Relaxed structures: YRu2Zn3

In YRu2Zn3, every Zn atom was replaced by Li, Cu, Cd or Hg. Each began in the structure of YRu2Zn3, and the atoms and the lattice relaxed within its symmetry.

YRu2Li3 (P6/mmm), spin-polarized, unstable to distortion according to a learned potential, relaxed in PBEsol:
{"group": "P6/mmm", "cell": {"a": 4.884, "c": 4.582}, "sites": [["Li", "3g", 0, 0.5, 0.5], ["Ru", "2c", "1/3", "2/3", 0], ["Y", "1a", 0, 0, 0]]}

YRu2Li3 (P6/mmm), spin-polarized, unstable to distortion according to a learned potential, relaxed in HSE06:
{"group": "P6/mmm", "cell": {"a": 4.916, "c": 4.688}, "sites": [["Li", "3g", 0, 0.5, 0.5], ["Ru", "2c", "1/3", "2/3", 0], ["Y", "1a", 0, 0, 0]]}

YRu2Cu3 (P6/mmm), unstable to distortion according to a learned potential, relaxed in PBEsol:
{"group": "P6/mmm", "cell": {"a": 4.924, "c": 4.271}, "sites": [["Cu", "3g", 0, 0.5, 0.5], ["Ru", "2c", "1/3", "2/3", 0], ["Y", "1a", 0, 0, 0]]}

YRu2Cu3 (P6/mmm), unstable to distortion according to a learned potential, relaxed in HSE06:
{"group": "P6/mmm", "cell": {"a": 4.949, "c": 4.333}, "sites": [["Cu", "3g", 0, 0.5, 0.5], ["Ru", "2c", "1/3", "2/3", 0], ["Y", "1a", 0, 0, 0]]}

YRu2Cd3 (P6/mmm), unstable to distortion according to a learned potential, relaxed in PBEsol:
{"group": "P6/mmm", "cell": {"a": 5.411, "c": 4.591}, "sites": [["Cd", "3g", 0, 0.5, 0.5], ["Ru", "2c", "1/3", "2/3", 0], ["Y", "1a", 0, 0, 0]]}

YRu2Cd3 (P6/mmm), unstable to distortion according to a learned potential, relaxed in HSE06:
{"group": "P6/mmm", "cell": {"a": 5.462, "c": 4.621}, "sites": [["Cd", "3g", 0, 0.5, 0.5], ["Ru", "2c", "1/3", "2/3", 0], ["Y", "1a", 0, 0, 0]]}

YRu2Hg3 (P6/mmm), spin-polarized, unstable to distortion according to a learned potential, relaxed in PBEsol:
{"group": "P6/mmm", "cell": {"a": 5.54, "c": 4.528}, "sites": [["Hg", "3g", 0, 0.5, 0.5], ["Ru", "2c", "1/3", "2/3", 0], ["Y", "1a", 0, 0, 0]]}

YRu2Hg3 (P6/mmm), spin-polarized, unstable to distortion according to a learned potential, relaxed in HSE06 (doubtful):
{"group": "P6/mmm", "cell": {"a": 5.553, "c": 4.692}, "sites": [["Hg", "3g", 0, 0.5, 0.5], ["Ru", "2c", "1/3", "2/3", 0], ["Y", "1a", 0, 0, 0]]}

YRu2Hg3 (P6/mmm), held on the lattice of YRu2Zn3, spin-polarized, relaxed in r2SCAN:
{"group": "P6/mmm", "cell": {"a": 5.162, "c": 4.258}, "sites": [["Hg", "3g", 0, 0.5, 0.5], ["Ru", "2c", "1/3", "2/3", 0], ["Y", "1a", 0, 0, 0]]}

YRu2Hg3 (P6/mmm), held on the lattice of YRu2Zn3, spin-polarized, relaxed in PBEsol:
{"group": "P6/mmm", "cell": {"a": 5.119, "c": 4.247}, "sites": [["Hg", "3g", 0, 0.5, 0.5], ["Ru", "2c", "1/3", "2/3", 0], ["Y", "1a", 0, 0, 0]]}

YRu2Hg3 (P6/mmm), held on the lattice of YRu2Zn3, spin-polarized, relaxed in HSE06:
{"group": "P6/mmm", "cell": {"a": 5.179, "c": 4.27}, "sites": [["Hg", "3g", 0, 0.5, 0.5], ["Ru", "2c", "1/3", "2/3", 0], ["Y", "1a", 0, 0, 0]]}
